Relaxed structures: MgSc2InN

One point defect at a time was put into MgSc2InN: Sc-on-Mg antisite; In-on-Sc antisite; H interstitial. The perfect cell has 30 atoms. Its lattice was held, and the atoms relaxed.

MgSc2InN (P4/mmm), relaxed in r2SCAN+D3(BJ)-ATM:
{"group": "P4/mmm", "cell": {"a": 4.436, "c": 4.327}, "sites": [["In", "1c", 0.5, 0.5, 0], ["Mg", "1a", 0, 0, 0], ["N", "1b", 0, 0, 0.5], ["Sc", "2e", 0, 0.5, 0.5]]}

A neutral Sc-on-Mg antisite in MgSc2InN (P4/mmm), 30-atom cell, relaxed in r2SCAN:
{"group": "C2/m", "cell": {"a": 12.443, "b": 8.902, "c": 9.767, "beta": 107.21}, "sites": [["In", "4h", 0, 0.2505, 0.5], ["In", "8j", 0.1653, 0.2486, 0.1659], ["Mg", "2b", 0, 0.5, 0], ["Mg", "4i", 0.168, 0, 0.6681], ["Mg", "4i", 0.1682, 0.5, 0.6666], ["N", "4i", 0.0832, 0, 0.8342], ["N", "4i", 0.0837, 0.5, 0.8332], ["N", "4i", 0.2497, 0, 0.5005], ["Sc", "2a", 0, 0, 0], ["Sc", "4f", 0.25, 0.25, 0.5], ["Sc", "4i", 0.0827, 0, 0.3384], ["Sc", "4i", 0.0833, 0.5, 0.3339], ["Sc", "4i", 0.2476, 0.5, 0.0013], ["Sc", "8j", 0.0846, 0.2519, 0.8301]]}

A neutral Sc-on-Mg antisite in MgSc2InN (P4/mmm), 30-atom cell, relaxed in PBEsol:
{"group": "C2/m", "cell": {"a": 12.372, "b": 8.824, "c": 9.73, "beta": 107.53}, "sites": [["In", "4h", 0, 0.2504, 0.5], ["In", "8j", 0.1653, 0.2485, 0.1658], ["Mg", "2b", 0, 0.5, 0], ["Mg", "4i", 0.168, 0, 0.6684], ["Mg", "4i", 0.1681, 0.5, 0.6667], ["N", "4i", 0.0828, 0, 0.835], ["N", "4i", 0.0837, 0.5, 0.8333], ["N", "4i", 0.2497, 0, 0.5004], ["Sc", "2a", 0, 0, 0], ["Sc", "4f", 0.25, 0.25, 0.5], ["Sc", "4i", 0.0828, 0, 0.3383], ["Sc", "4i", 0.0834, 0.5, 0.3338], ["Sc", "4i", 0.2477, 0.5, 0.0013], ["Sc", "8j", 0.0846, 0.2517, 0.8302]]}

A neutral Sc-on-Mg antisite in MgSc2InN (P4/mmm), 30-atom cell, relaxed in r2SCAN+D3(BJ)-ATM:
{"group": "C2/m", "cell": {"a": 12.394, "b": 8.872, "c": 9.725, "beta": 107.15}, "sites": [["In", "4h", 0, 0.2506, 0.5], ["In", "8j", 0.1653, 0.2486, 0.1659], ["Mg", "2b", 0, 0.5, 0], ["Mg", "4i", 0.1681, 0, 0.6681], ["Mg", "4i", 0.1683, 0.5, 0.6667], ["N", "4i", 0.0834, 0, 0.834], ["N", "4i", 0.0837, 0.5, 0.8332], ["N", "4i", 0.2497, 0, 0.5005], ["Sc", "2a", 0, 0, 0], ["Sc", "4f", 0.25, 0.25, 0.5], ["Sc", "4i", 0.0827, 0, 0.3385], ["Sc", "4i", 0.0833, 0.5, 0.3339], ["Sc", "4i", 0.2475, 0.5, 0.0014], ["Sc", "8j", 0.0847, 0.2518, 0.8301]]}

A neutral In-on-Sc antisite in MgSc2InN (P4/mmm), 30-atom cell, relaxed in r2SCAN:
{"group": "C2/m", "cell": {"a": 12.443, "b": 8.902, "c": 9.767, "beta": 107.21}, "sites": [["In", "2d", 0, 0.5, 0.5], ["In", "4i", 0.0829, 0.5, 0.835], ["In", "4i", 0.0837, 0, 0.8337], ["In", "4i", 0.2493, 0, 0.5008], ["Mg", "4e", 0.25, 0.25, 0], ["Mg", "8j", 0.0835, 0.2483, 0.3324], ["N", "4h", 0, 0.2376, 0.5], ["N", "8j", 0.1668, 0.2499, 0.1661], ["Sc", "2c", 0, 0, 0.5], ["Sc", "4g", 0, 0.2529, 0], ["Sc", "4i", 0.1636, 0, 0.1622], ["Sc", "4i", 0.1699, 0.5, 0.1685], ["Sc", "8j", 0.1662, 0.2536, 0.6659]]}

A neutral In-on-Sc antisite in MgSc2InN (P4/mmm), 30-atom cell, relaxed in PBEsol:
{"group": "C2/m", "cell": {"a": 12.372, "b": 8.824, "c": 9.73, "beta": 107.53}, "sites": [["In", "2d", 0, 0.5, 0.5], ["In", "4i", 0.0828, 0.5, 0.8353], ["In", "4i", 0.0836, 0, 0.8336], ["In", "4i", 0.2491, 0, 0.5009], ["Mg", "4e", 0.25, 0.25, 0], ["Mg", "8j", 0.0835, 0.2482, 0.3321], ["N", "4h", 0, 0.2372, 0.5], ["N", "8j", 0.167, 0.2498, 0.1662], ["Sc", "2c", 0, 0, 0.5], ["Sc", "4g", 0, 0.2528, 0], ["Sc", "4i", 0.1635, 0, 0.1618], ["Sc", "4i", 0.1698, 0.5, 0.1683], ["Sc", "8j", 0.1663, 0.2536, 0.6661]]}

A neutral In-on-Sc antisite in MgSc2InN (P4/mmm), 30-atom cell, relaxed in r2SCAN+D3(BJ)-ATM:
{"group": "C2/m", "cell": {"a": 12.394, "b": 8.872, "c": 9.725, "beta": 107.15}, "sites": [["In", "2d", 0, 0.5, 0.5], ["In", "4i", 0.083, 0.5, 0.8351], ["In", "4i", 0.0837, 0, 0.8336], ["In", "4i", 0.2493, 0, 0.5008], ["Mg", "4e", 0.25, 0.25, 0], ["Mg", "8j", 0.0835, 0.2485, 0.3324], ["N", "4h", 0, 0.2379, 0.5], ["N", "8j", 0.1668, 0.2499, 0.1661], ["Sc", "2c", 0, 0, 0.5], ["Sc", "4g", 0, 0.2529, 0], ["Sc", "4i", 0.1636, 0, 0.1622], ["Sc", "4i", 0.1699, 0.5, 0.1685], ["Sc", "8j", 0.1662, 0.2538, 0.6658]]}

A neutral H interstitial in MgSc2InN (P4/mmm), 30-atom cell, relaxed in r2SCAN:
{"group": "C2/m", "cell": {"a": 12.443, "b": 8.902, "c": 9.767, "beta": 107.21}, "sites": [["H", "2d", 0, 0.5, 0.5], ["In", "4i", 0.0835, 0, 0.3335], ["In", "4i", 0.0882, 0.5, 0.3248], ["In", "4i", 0.2498, 0, 0.9998], ["Mg", "4f", 0.25, 0.25, 0.5], ["Mg", "8j", 0.0832, 0.2495, 0.8336], ["N", "4g", 0, 0.2499, 0], ["N", "8j", 0.1658, 0.2511, 0.666], ["Sc", "2a", 0, 0, 0], ["Sc", "2b", 0, 0.5, 0], ["Sc", "4h", 0, 0.25, 0.5], ["Sc", "4i", 0.1651, 0, 0.6662], ["Sc", "4i", 0.1664, 0.5, 0.667], ["Sc", "8j", 0.1673, 0.2484, 0.1661]]}

A neutral H interstitial in MgSc2InN (P4/mmm), 30-atom cell, relaxed in PBEsol:
{"group": "C2/m", "cell": {"a": 12.372, "b": 8.824, "c": 9.73, "beta": 107.53}, "sites": [["H", "2d", 0, 0.5, 0.5], ["In", "4i", 0.0835, 0, 0.3335], ["In", "4i", 0.0879, 0.5, 0.3252], ["In", "4i", 0.2499, 0, 0.9997], ["Mg", "4f", 0.25, 0.25, 0.5], ["Mg", "8j", 0.0832, 0.2495, 0.8336], ["N", "4g", 0, 0.2499, 0], ["N", "8j", 0.166, 0.2509, 0.6661], ["Sc", "2a", 0, 0, 0], ["Sc", "2b", 0, 0.5, 0], ["Sc", "4h", 0, 0.2497, 0.5], ["Sc", "4i", 0.1652, 0, 0.6663], ["Sc", "4i", 0.1664, 0.5, 0.667], ["Sc", "8j", 0.1673, 0.2484, 0.1661]]}

A neutral H interstitial in MgSc2InN (P4/mmm), 30-atom cell, relaxed in r2SCAN+D3(BJ)-ATM:
{"group": "C2/m", "cell": {"a": 12.394, "b": 8.872, "c": 9.725, "beta": 107.15}, "sites": [["H", "2d", 0, 0.5, 0.5], ["In", "4i", 0.0835, 0, 0.3335], ["In", "4i", 0.0881, 0.5, 0.325], ["In", "4i", 0.2498, 0, 0.9997], ["Mg", "4f", 0.25, 0.25, 0.5], ["Mg", "8j", 0.0832, 0.2495, 0.8336], ["N", "4g", 0, 0.2499, 0], ["N", "8j", 0.1658, 0.2511, 0.666], ["Sc", "2a", 0, 0, 0], ["Sc", "2b", 0, 0.5, 0], ["Sc", "4h", 0, 0.2499, 0.5], ["Sc", "4i", 0.1651, 0, 0.6662], ["Sc", "4i", 0.1664, 0.5, 0.667], ["Sc", "8j", 0.1673, 0.2484, 0.1661]]}
